Relaxed structures from a DFT study of Mo on C's site in C (Fd-3m)

They can include metastable forms and reference structures, such as a clean host or a free molecule. Learned potentials proposed many of the starting structures, and made any amorphous part.

A periodic cell (C127Mo, charge +2), relaxed in r2SCAN:
128
Lattice="7.1195 -7.1195 0 7.1195 0 7.1195 0 -7.1195 7.1195" pbc="T T T"
C 3.114 -2.223 1.332
C 1.364 -0.46 1.346
C 4.868 -3.977 1.361
C 6.537 -5.645 1.622
C 7.55 -8.452 2.22
C 3.993 -4.896 2.235
C 2.221 -3.111 2.22
C 5.736 -6.678 2.3
C 6.673 -7.571 3.134
C 8.463 -5.783 3.134
C 3.114 -3.999 3.11
C 1.336 -2.221 3.109
C 4.888 -2.223 3.109
C 3.114 -0.444 3.11
C 4.865 -5.787 3.153
C 6.676 -3.976 3.152
C 7.563 -10.229 3.997
C 5.784 -8.461 4.013
C 9.341 -8.452 3.999
C 4.009 -6.68 4.007
C 7.567 -6.678 4.014
C 2.239 -4.896 3.992
C 5.782 -4.893 4.022
C 4.004 -3.115 4.002
C 6.681 -9.345 4.896
C 4.902 -7.569 4.9
C 8.458 -7.567 4.897
C 3.156 -5.788 4.863
C 6.68 -5.788 4.902
C 10.236 -5.791 4.897
C 1.366 -3.983 4.87
C 4.898 -4.008 4.897
C 8.461 -4.011 4.899
C 6.677 -2.264 4.862
C 3.114 -2.223 4.886
C 4.869 -0.474 4.863
C 7.584 -11.97 5.738
C 2.304 -6.678 5.737
C 5.781 -10.229 5.78
C 9.358 -10.224 5.783
C 4.015 -8.462 5.785
C 7.568 -8.456 5.787
C 11.112 -8.467 5.782
C 5.791 -6.679 5.788
C 9.344 -6.679 5.787
C 4.022 -4.894 5.781
C 7.569 -4.9 5.788
C 5.782 -3.134 5.781
C 6.536 -0.736 6.533
C 1.625 -5.665 6.553
C 6.683 -11.093 6.678
C 4.901 -9.345 6.678
C 8.463 -9.341 6.674
C 3.14 -7.572 6.67
C 6.682 -7.567 6.676
C 10.231 -7.572 6.674
C 4.907 -5.788 6.675
C 8.458 -5.79 6.676
C 11.983 -5.793 6.681
C 3.156 -3.976 6.674
C 6.679 -4.014 6.675
C 10.236 -4.01 6.678
C 4.864 -2.266 6.674
C 8.464 -2.246 6.67
Mo 7.249 -13.492 7.261
C 5.739 -11.969 7.587
C 9.422 -11.969 7.567
C 3.997 -10.228 7.563
C 7.573 -10.224 7.571
C 11.128 -10.24 7.568
C 2.227 -8.455 7.55
C 5.79 -8.455 7.565
C 9.345 -8.457 7.568
C 12.855 -8.532 7.567
C 4.019 -6.677 7.564
C 7.568 -6.678 7.566
C 11.112 -6.684 7.572
C 5.791 -4.901 7.566
C 9.343 -4.9 7.566
C 7.567 -3.127 7.564
C 8.462 -11.116 8.456
C 6.678 -9.341 8.458
C 10.239 -9.347 8.456
C 4.902 -7.567 8.454
C 8.458 -7.568 8.455
C 12.007 -7.569 8.457
C 3.14 -5.783 8.459
C 6.681 -5.789 8.454
C 10.23 -5.787 8.459
C 4.902 -4.013 8.457
C 8.458 -4.009 8.454
C 6.673 -2.247 8.459
C 9.346 -13.781 9.342
C 11.134 -12.017 9.35
C 9.351 -10.233 9.349
C 12.904 -10.245 9.349
C 4.001 -8.45 9.338
C 7.569 -8.457 9.345
C 11.123 -8.461 9.349
C 5.79 -6.678 9.342
C 9.346 -6.68 9.344
C 7.568 -4.899 9.343
C 7.573 -11.968 9.415
C 5.784 -10.222 9.355
C 10.241 -11.129 10.238
C 12.02 -9.35 10.238
C 8.459 -9.348 10.236
C 6.678 -7.571 10.228
C 10.239 -7.567 10.235
C 4.9 -5.791 10.232
C 8.463 -5.786 10.229
C 6.681 -4.009 10.232
C 11.117 -13.795 11.115
C 9.352 -12.016 11.132
C 12.9 -12.012 11.116
C 7.57 -10.24 11.127
C 11.126 -10.237 11.125
C 5.784 -8.468 11.109
C 9.352 -8.462 11.12
C 7.574 -6.683 11.112
C 12.018 -11.128 12.015
C 10.241 -9.35 12.017
C 8.463 -7.569 12.004
C 6.682 -5.791 11.98
C 12.857 -13.82 12.855
C 11.118 -12.013 12.9
C 9.352 -10.246 12.904
C 7.573 -8.528 12.855

A periodic cell (C127Mo, atomic moments summing to 1.8 μB), relaxed in r2SCAN:
128
Lattice="7.1195 -7.1195 0 7.1195 0 7.1195 0 -7.1195 7.1195" pbc="T T T"
C 4.867 -3.976 1.331
C 3.142 -2.25 1.331
C 6.491 -5.594 1.523
C 1.514 -0.614 1.5
C 3.994 -4.891 2.226
C 2.228 -3.123 2.226
C 7.585 -8.496 2.264
C 5.741 -6.658 2.268
C 6.679 -7.563 3.122
C 4.867 -5.787 3.142
C 8.455 -5.788 3.121
C 3.115 -4.006 3.112
C 6.677 -3.977 3.141
C 1.334 -2.25 3.138
C 4.897 -2.224 3.111
C 3.142 -0.443 3.137
C 7.566 -10.235 4.003
C 5.785 -8.454 4.005
C 9.347 -8.458 4.01
C 4.003 -6.673 4.003
C 7.565 -6.675 4.007
C 2.228 -4.892 3.994
C 5.781 -4.892 4.012
C 4.005 -3.115 4.002
C 6.677 -9.344 4.893
C 4.897 -7.564 4.893
C 8.457 -7.565 4.895
C 3.142 -5.787 4.868
C 6.676 -5.784 4.896
C 10.235 -5.785 4.893
C 1.334 -3.98 4.867
C 4.897 -4.006 4.894
C 8.456 -4.006 4.893
C 6.677 -2.253 4.865
C 3.115 -2.225 4.893
C 4.867 -0.443 4.864
C 7.585 -11.973 5.741
C 2.267 -6.659 5.743
C 5.785 -10.232 5.783
C 9.347 -10.226 5.779
C 4.008 -8.455 5.782
C 7.564 -8.454 5.783
C 11.114 -8.458 5.779
C 5.786 -6.675 5.783
C 9.343 -6.674 5.784
C 4.014 -4.893 5.779
C 7.564 -4.896 5.784
C 5.781 -3.125 5.779
C 1.514 -5.616 6.505
C 6.491 -0.637 6.482
C 6.679 -11.115 6.674
C 4.897 -9.344 6.673
C 8.456 -9.341 6.672
C 3.127 -7.564 6.673
C 6.677 -7.564 6.673
C 10.232 -7.565 6.672
C 4.9 -5.785 6.672
C 8.455 -5.785 6.673
C 12.007 -5.788 6.675
C 3.142 -3.98 6.673
C 6.676 -4.008 6.672
C 10.235 -4.006 6.673
C 4.867 -2.254 6.674
C 8.455 -2.233 6.675
C 9.386 -11.975 7.547
C 12.86 -8.5 7.546
Mo 7.525 -13.794 7.562
C 5.741 -11.97 7.578
C 4.003 -10.234 7.563
C 7.565 -10.23 7.563
C 11.123 -10.235 7.561
C 2.267 -8.494 7.577
C 5.786 -8.454 7.562
C 9.343 -8.454 7.562
C 4.01 -6.675 7.562
C 7.564 -6.675 7.562
C 11.119 -6.675 7.562
C 5.786 -4.896 7.562
C 9.343 -4.896 7.562
C 7.565 -3.12 7.562
C 8.455 -11.116 8.45
C 12.007 -7.562 8.449
C 6.676 -9.341 8.453
C 10.235 -9.344 8.452
C 4.9 -7.565 8.452
C 8.455 -7.564 8.452
C 3.127 -5.786 8.451
C 6.677 -5.785 8.452
C 10.232 -5.784 8.453
C 4.897 -4.006 8.452
C 8.457 -4.008 8.453
C 6.679 -2.235 8.45
C 11.128 -12.014 9.342
C 5.781 -10.224 9.345
C 9.344 -10.232 9.342
C 12.904 -10.237 9.342
C 4.013 -8.457 9.345
C 7.564 -8.453 9.341
C 11.122 -8.455 9.342
C 5.786 -6.675 9.341
C 9.343 -6.675 9.341
C 7.564 -4.896 9.341
C 9.386 -13.811 9.381
C 7.552 -11.972 9.384
C 10.236 -11.125 10.231
C 8.456 -9.344 10.231
C 12.017 -9.344 10.231
C 6.676 -7.565 10.229
C 10.235 -7.564 10.232
C 4.897 -5.785 10.231
C 8.457 -5.785 10.229
C 6.677 -4.006 10.231
C 11.123 -13.796 11.121
C 9.344 -12.014 11.124
C 12.904 -12.015 11.12
C 7.563 -10.234 11.122
C 11.124 -10.235 11.122
C 5.781 -8.457 11.112
C 9.344 -8.455 11.12
C 7.565 -6.675 11.117
C 12.017 -11.125 12.013
C 10.236 -9.344 12.012
C 8.455 -7.562 12.004
C 6.679 -5.787 12.003
C 12.86 -13.811 12.857
C 11.122 -12.015 12.902
C 9.344 -10.237 12.902
C 7.553 -8.497 12.86

A periodic cell (C127Mo, charge -2), relaxed in r2SCAN:
128
Lattice="7.1195 -7.1195 0 7.1195 0 7.1195 0 -7.1195 7.1195" pbc="T T T"
C 4.866 -3.973 1.328
C 3.139 -2.247 1.328
C 6.505 -5.623 1.498
C 1.505 -0.619 1.518
C 3.995 -4.888 2.23
C 2.226 -3.119 2.231
C 7.589 -8.495 2.273
C 5.739 -6.645 2.264
C 6.675 -7.557 3.116
C 4.866 -5.79 3.146
C 8.448 -5.786 3.117
C 3.112 -4.004 3.114
C 6.683 -3.975 3.144
C 1.324 -2.249 3.144
C 4.895 -2.22 3.115
C 3.14 -0.433 3.144
C 7.566 -10.231 4.007
C 9.343 -8.454 4.016
C 5.78 -8.45 4.008
C 3.999 -6.665 4.008
C 7.559 -6.671 4.003
C 2.226 -4.887 3.999
C 5.777 -4.888 4.013
C 4.001 -3.11 4.008
C 6.67 -9.342 4.897
C 4.891 -7.562 4.896
C 8.451 -7.56 4.898
C 3.139 -5.79 4.872
C 6.672 -5.781 4.896
C 10.232 -5.78 4.896
C 1.324 -3.974 4.869
C 4.895 -4.003 4.898
C 8.452 -4 4.895
C 3.111 -2.218 4.901
C 6.683 -2.244 4.874
C 4.867 -0.432 4.87
C 7.588 -11.966 5.741
C 2.258 -6.643 5.744
C 5.78 -10.231 5.789
C 9.343 -10.222 5.783
C 7.559 -8.451 5.787
C 11.113 -8.452 5.785
C 4 -8.449 5.788
C 5.78 -6.67 5.787
C 9.34 -6.67 5.787
C 4.008 -4.886 5.782
C 7.559 -4.89 5.787
C 5.777 -3.116 5.783
C 1.505 -5.603 6.496
C 6.505 -0.598 6.517
C 6.676 -11.124 6.681
C 4.891 -9.342 6.676
C 8.451 -9.34 6.677
C 3.11 -7.556 6.681
C 6.671 -7.562 6.676
C 10.231 -7.56 6.678
C 4.89 -5.781 6.676
C 8.451 -5.78 6.676
C 12.011 -5.785 6.681
C 3.139 -3.975 6.685
C 6.671 -3.999 6.676
C 10.232 -4.001 6.676
C 4.867 -2.247 6.686
C 8.448 -2.22 6.682
C 9.376 -11.97 7.538
C 12.861 -8.484 7.542
Mo 7.586 -13.792 7.566
C 5.741 -11.976 7.592
C 3.999 -10.231 7.573
C 7.559 -10.235 7.566
C 11.12 -10.23 7.559
C 2.257 -8.491 7.595
C 5.78 -8.451 7.567
C 9.339 -8.451 7.567
C 3.995 -6.671 7.567
C 7.559 -6.67 7.567
C 11.123 -6.671 7.567
C 5.779 -4.891 7.565
C 9.339 -4.89 7.567
C 7.559 -3.108 7.566
C 8.447 -11.122 8.451
C 6.672 -9.342 8.457
C 10.232 -9.342 8.457
C 4.89 -7.562 8.457
C 8.451 -7.561 8.457
C 12.011 -7.556 8.454
C 3.109 -5.787 8.452
C 6.67 -5.78 8.457
C 10.231 -5.781 8.457
C 4.891 -4.001 8.457
C 8.452 -4 8.457
C 6.678 -2.219 8.453
C 11.119 -12.013 9.344
C 9.336 -10.231 9.344
C 12.901 -10.232 9.343
C 7.559 -8.451 9.347
C 11.118 -8.449 9.343
C 5.78 -6.672 9.345
C 9.339 -6.671 9.347
C 7.56 -4.892 9.345
C 9.378 -13.819 9.391
C 7.534 -11.977 9.381
C 5.778 -10.225 9.35
C 4.008 -8.456 9.351
C 10.229 -11.123 10.234
C 8.452 -9.343 10.237
C 12.012 -9.341 10.234
C 6.671 -7.561 10.237
C 10.232 -7.561 10.236
C 4.891 -5.781 10.237
C 8.452 -5.78 10.237
C 6.671 -4.001 10.236
C 11.12 -13.797 11.128
C 9.336 -12.012 11.126
C 12.901 -12.013 11.124
C 7.553 -10.229 11.128
C 11.117 -10.23 11.127
C 5.777 -8.455 11.121
C 9.336 -8.448 11.125
C 7.559 -6.671 11.129
C 12.011 -11.122 12.016
C 10.227 -9.338 12.019
C 8.448 -7.556 12.016
C 6.676 -5.785 12.017
C 12.859 -13.815 12.87
C 11.119 -12.013 12.909
C 9.335 -10.231 12.909
C 7.536 -8.482 12.874

A periodic cell (C127Mo, charge -1, atomic moments summing to 0.9 μB), relaxed in r2SCAN:
128
Lattice="7.1195 -7.1195 0 7.1195 0 7.1195 0 -7.1195 7.1195" pbc="T T T"
C 4.87 -3.971 1.325
C 3.146 -2.254 1.325
C 6.503 -5.606 1.498
C 1.511 -0.623 1.506
C 3.999 -4.89 2.222
C 2.231 -3.125 2.223
C 7.595 -8.506 2.262
C 5.75 -6.654 2.251
C 6.684 -7.563 3.108
C 4.874 -5.79 3.131
C 8.452 -5.787 3.108
C 3.117 -4.007 3.108
C 6.683 -3.974 3.133
C 1.332 -2.256 3.136
C 4.9 -2.22 3.108
C 3.144 -0.438 3.134
C 7.571 -10.234 3.999
C 5.787 -8.452 3.998
C 9.349 -8.458 4.005
C 4.006 -6.669 3.997
C 7.565 -6.674 3.996
C 2.229 -4.891 3.99
C 5.783 -4.891 4.005
C 4.007 -3.114 3.998
C 6.677 -9.342 4.887
C 4.898 -7.563 4.887
C 8.459 -7.563 4.889
C 3.144 -5.789 4.865
C 6.678 -5.784 4.888
C 10.237 -5.784 4.888
C 1.333 -3.974 4.862
C 4.9 -4.006 4.889
C 8.457 -4.005 4.887
C 6.683 -2.253 4.863
C 3.118 -2.221 4.889
C 4.875 -0.437 4.866
C 7.594 -11.962 5.736
C 2.263 -6.65 5.743
C 5.786 -10.229 5.779
C 9.349 -10.221 5.774
C 4.006 -8.452 5.779
C 7.565 -8.451 5.777
C 11.118 -8.457 5.775
C 5.787 -6.674 5.777
C 9.345 -6.673 5.779
C 4.016 -4.89 5.775
C 7.566 -4.896 5.778
C 5.782 -3.125 5.775
C 1.512 -5.604 6.491
C 6.504 -0.622 6.501
C 6.68 -11.112 6.67
C 4.897 -9.341 6.668
C 8.458 -9.337 6.668
C 3.12 -7.562 6.674
C 6.677 -7.562 6.668
C 10.237 -7.563 6.668
C 4.899 -5.785 6.668
C 8.457 -5.784 6.668
C 12.015 -5.785 6.675
C 3.145 -3.974 6.671
C 6.677 -4.009 6.668
C 10.237 -4.003 6.669
C 4.869 -2.256 6.673
C 8.457 -2.233 6.673
C 9.387 -11.964 7.531
C 12.862 -8.503 7.534
Mo 7.569 -13.795 7.558
C 5.742 -11.964 7.583
C 4.006 -10.233 7.564
C 7.566 -10.227 7.558
C 11.124 -10.234 7.552
C 2.269 -8.502 7.586
C 5.786 -8.451 7.557
C 9.346 -8.451 7.559
C 4.005 -6.673 7.559
C 7.566 -6.674 7.558
C 11.126 -6.673 7.559
C 5.785 -4.896 7.559
C 9.346 -4.896 7.558
C 7.566 -3.121 7.558
C 8.456 -11.114 8.444
C 6.678 -9.338 8.448
C 10.238 -9.343 8.448
C 4.9 -7.563 8.448
C 8.458 -7.563 8.449
C 12.015 -7.563 8.441
C 3.118 -5.785 8.443
C 6.677 -5.785 8.449
C 10.236 -5.784 8.449
C 4.896 -4.005 8.448
C 8.458 -4.009 8.449
C 6.681 -2.235 8.446
C 11.125 -12.014 9.336
C 5.783 -10.221 9.342
C 9.344 -10.231 9.336
C 12.906 -10.237 9.336
C 4.015 -8.456 9.342
C 7.567 -8.452 9.339
C 11.125 -8.452 9.336
C 5.785 -6.673 9.339
C 9.346 -6.675 9.339
C 7.565 -4.896 9.338
C 9.382 -13.818 9.374
C 7.543 -11.97 9.374
C 10.235 -11.124 10.227
C 8.458 -9.343 10.229
C 12.017 -9.344 10.227
C 6.678 -7.562 10.227
C 10.238 -7.564 10.229
C 4.897 -5.782 10.229
C 8.457 -5.785 10.227
C 6.677 -4.005 10.229
C 11.127 -13.796 11.12
C 9.342 -12.015 11.118
C 12.906 -12.014 11.119
C 7.561 -10.233 11.117
C 11.124 -10.234 11.118
C 5.784 -8.455 11.111
C 9.343 -8.453 11.118
C 7.566 -6.674 11.121
C 12.017 -11.124 12.011
C 10.235 -9.343 12.01
C 8.453 -7.561 12.009
C 6.684 -5.784 12.008
C 12.871 -13.813 12.866
C 11.123 -12.014 12.901
C 9.342 -10.236 12.9
C 7.544 -8.497 12.862

A periodic cell (C127Mo, charge +1, atomic moments summing to 0.9 μB), relaxed in r2SCAN:
128
Lattice="7.1195 -7.1195 0 7.1195 0 7.1195 0 -7.1195 7.1195" pbc="T T T"
C 4.855 -3.971 1.336
C 3.146 -2.246 1.328
C 1.554 -0.547 1.434
C 6.471 -5.584 1.532
C 7.568 -8.455 2.222
C 3.983 -4.888 2.23
C 2.228 -3.116 2.22
C 5.72 -6.649 2.276
C 6.673 -7.549 3.116
C 4.855 -5.781 3.147
C 8.46 -5.786 3.118
C 3.108 -4.003 3.116
C 6.674 -3.978 3.139
C 1.344 -2.231 3.118
C 4.896 -2.224 3.112
C 3.147 -0.441 3.133
C 7.561 -10.235 4.003
C 5.787 -8.454 4
C 9.347 -8.452 4.003
C 4.002 -6.675 4.006
C 7.567 -6.671 4.004
C 2.227 -4.898 4.003
C 5.779 -4.891 4.013
C 4.002 -3.115 4.003
C 6.679 -9.343 4.892
C 4.905 -7.564 4.89
C 8.455 -7.565 4.891
C 3.146 -5.79 4.872
C 6.677 -5.783 4.894
C 10.232 -5.785 4.891
C 1.344 -4 4.887
C 4.896 -4.007 4.893
C 8.456 -4.006 4.892
C 6.675 -2.252 4.865
C 3.108 -2.228 4.889
C 4.855 -0.449 4.858
C 2.289 -6.673 5.748
C 7.567 -12.014 5.783
C 5.787 -10.235 5.782
C 9.347 -10.234 5.785
C 4.023 -8.459 5.777
C 7.566 -8.455 5.782
C 11.103 -8.462 5.775
C 5.792 -6.675 5.782
C 9.339 -6.674 5.781
C 4.018 -4.893 5.781
C 7.565 -4.895 5.782
C 5.778 -3.126 5.778
C 6.472 -0.646 6.473
C 1.554 -5.683 6.572
C 6.672 -11.12 6.687
C 4.904 -9.347 6.672
C 8.455 -9.346 6.672
C 3.154 -7.573 6.665
C 6.681 -7.565 6.672
C 10.223 -7.568 6.669
C 4.909 -5.783 6.671
C 8.454 -5.785 6.672
C 11.991 -5.788 6.676
C 3.146 -3.985 6.678
C 6.678 -4.006 6.67
C 10.233 -4.004 6.673
C 4.856 -2.259 6.668
C 8.462 -2.232 6.673
C 12.841 -8.507 7.537
Mo 7.443 -13.794 7.562
C 5.721 -11.961 7.588
C 9.407 -11.98 7.561
C 4.002 -10.231 7.562
C 7.566 -10.233 7.566
C 11.122 -10.238 7.562
C 2.288 -8.489 7.564
C 5.792 -8.455 7.561
C 9.339 -8.456 7.563
C 4.028 -6.675 7.562
C 7.566 -6.675 7.562
C 11.105 -6.675 7.562
C 5.792 -4.894 7.563
C 9.339 -4.894 7.561
C 7.567 -3.116 7.558
C 11.991 -7.561 8.448
C 6.673 -2.229 8.437
C 8.461 -11.117 8.451
C 6.677 -9.343 8.454
C 10.233 -9.345 8.451
C 4.909 -7.566 8.454
C 8.454 -7.565 8.452
C 3.154 -5.778 8.459
C 6.681 -5.784 8.453
C 10.223 -5.782 8.455
C 4.904 -4.003 8.452
C 8.456 -4.004 8.452
C 11.143 -12.01 9.347
C 5.778 -10.224 9.346
C 9.346 -10.232 9.345
C 12.907 -10.234 9.342
C 4.018 -8.457 9.344
C 7.565 -8.455 9.342
C 11.116 -8.456 9.344
C 5.792 -6.674 9.342
C 9.339 -6.675 9.343
C 7.566 -4.894 9.342
C 9.409 -13.796 9.377
C 7.556 -11.975 9.38
C 10.241 -11.124 10.232
C 8.456 -9.344 10.232
C 12.018 -9.343 10.23
C 6.677 -7.567 10.23
C 10.232 -7.564 10.233
C 4.905 -5.785 10.234
C 8.455 -5.785 10.233
C 6.679 -4.006 10.232
C 11.122 -13.794 11.119
C 9.346 -12.012 11.123
C 12.907 -12.015 11.124
C 7.563 -10.235 11.122
C 11.127 -10.234 11.122
C 5.779 -8.459 11.111
C 9.346 -8.457 11.12
C 7.566 -6.679 11.12
C 12.018 -11.126 12.013
C 10.24 -9.345 12.012
C 8.46 -7.563 12.006
C 6.673 -5.801 12.009
C 12.84 -13.82 12.849
C 11.116 -12.013 12.9
C 9.346 -10.237 12.899
C 7.556 -8.494 12.864

A periodic cell (C127Mo, charge +1, atomic moments summing to 0.9 μB), relaxed in r2SCAN:
128
Lattice="7.1195 -7.1195 0 7.1195 0 7.1195 0 -7.1195 7.1195" pbc="T T T"
C 4.84 -3.966 1.348
C 3.121 -2.234 1.333
C 1.477 -0.516 1.408
C 6.471 -5.59 1.562
C 7.551 -8.451 2.226
C 3.973 -4.886 2.237
C 2.213 -3.111 2.225
C 5.719 -6.654 2.286
C 6.662 -7.553 3.124
C 8.449 -5.782 3.125
C 3.097 -3.998 3.12
C 6.662 -3.972 3.148
C 1.328 -2.225 3.121
C 4.881 -2.22 3.115
C 3.121 -0.438 3.127
C 4.85 -5.781 3.152
C 7.551 -10.232 4.008
C 5.777 -8.454 4.009
C 9.332 -8.448 4.006
C 3.997 -6.672 4.009
C 7.555 -6.67 4.011
C 2.22 -4.896 4.004
C 5.769 -4.889 4.02
C 3.99 -3.111 4.008
C 6.668 -9.344 4.901
C 4.894 -7.564 4.897
C 8.445 -7.562 4.898
C 3.144 -5.787 4.87
C 6.667 -5.782 4.901
C 10.223 -5.784 4.897
C 1.339 -3.993 4.889
C 4.888 -4.003 4.898
C 8.446 -4.003 4.898
C 6.663 -2.252 4.867
C 3.097 -2.223 4.894
C 4.842 -0.451 4.861
C 2.292 -6.67 5.745
C 7.563 -12.005 5.779
C 5.775 -10.236 5.79
C 9.34 -10.228 5.791
C 4.011 -8.458 5.785
C 7.555 -8.453 5.788
C 11.093 -8.46 5.782
C 5.782 -6.675 5.788
C 9.33 -6.671 5.788
C 4.013 -4.89 5.785
C 7.555 -4.893 5.788
C 5.769 -3.124 5.784
C 6.472 -0.667 6.487
C 1.592 -5.662 6.558
C 6.663 -11.116 6.697
C 4.892 -9.345 6.679
C 8.445 -9.342 6.678
C 3.14 -7.57 6.671
C 6.67 -7.564 6.679
C 10.214 -7.566 6.677
C 4.899 -5.783 6.677
C 8.443 -5.783 6.678
C 11.982 -5.789 6.687
C 3.144 -3.975 6.682
C 6.667 -4.005 6.676
C 10.222 -4.001 6.681
C 4.85 -2.256 6.676
C 8.449 -2.23 6.677
Mo 7.407 -13.686 7.461
C 5.709 -11.959 7.606
C 9.411 -11.97 7.566
C 3.986 -10.223 7.57
C 7.557 -10.23 7.574
C 11.116 -10.233 7.567
C 2.256 -8.474 7.566
C 5.779 -8.453 7.568
C 9.33 -8.454 7.569
C 12.839 -8.509 7.55
C 4.014 -6.673 7.567
C 7.556 -6.673 7.569
C 11.098 -6.675 7.57
C 5.781 -4.893 7.569
C 9.33 -4.894 7.567
C 7.555 -3.115 7.565
C 6.662 -2.229 8.449
C 8.45 -11.116 8.457
C 6.666 -9.34 8.461
C 10.225 -9.343 8.458
C 4.895 -7.563 8.459
C 8.444 -7.564 8.459
C 11.988 -7.56 8.456
C 3.141 -5.776 8.466
C 6.67 -5.783 8.459
C 10.215 -5.781 8.461
C 4.894 -4.002 8.459
C 8.445 -4.003 8.457
C 12.897 -10.234 9.35
C 3.999 -8.451 9.346
C 7.556 -8.454 9.348
C 5.78 -6.672 9.348
C 9.33 -6.675 9.349
C 7.556 -4.893 9.347
C 9.375 -13.791 9.369
C 7.544 -11.969 9.396
C 11.131 -12.009 9.354
C 5.766 -10.219 9.353
C 9.337 -10.23 9.35
C 11.109 -8.454 9.35
C 10.23 -11.124 10.239
C 8.447 -9.343 10.239
C 12.008 -9.343 10.238
C 6.666 -7.566 10.235
C 10.225 -7.562 10.239
C 4.892 -5.784 10.241
C 8.446 -5.783 10.237
C 6.669 -4.006 10.239
C 11.105 -13.794 11.119
C 9.335 -12.011 11.131
C 12.896 -12.014 11.13
C 7.552 -10.232 11.128
C 11.116 -10.233 11.129
C 5.766 -8.458 11.114
C 9.337 -8.455 11.126
C 7.558 -6.679 11.124
C 12.007 -11.127 12.021
C 10.23 -9.344 12.019
C 8.451 -7.562 12.012
C 6.665 -5.804 12.011
C 12.828 -13.829 12.857
C 11.107 -12.012 12.909
C 9.335 -10.236 12.907
C 7.545 -8.5 12.865
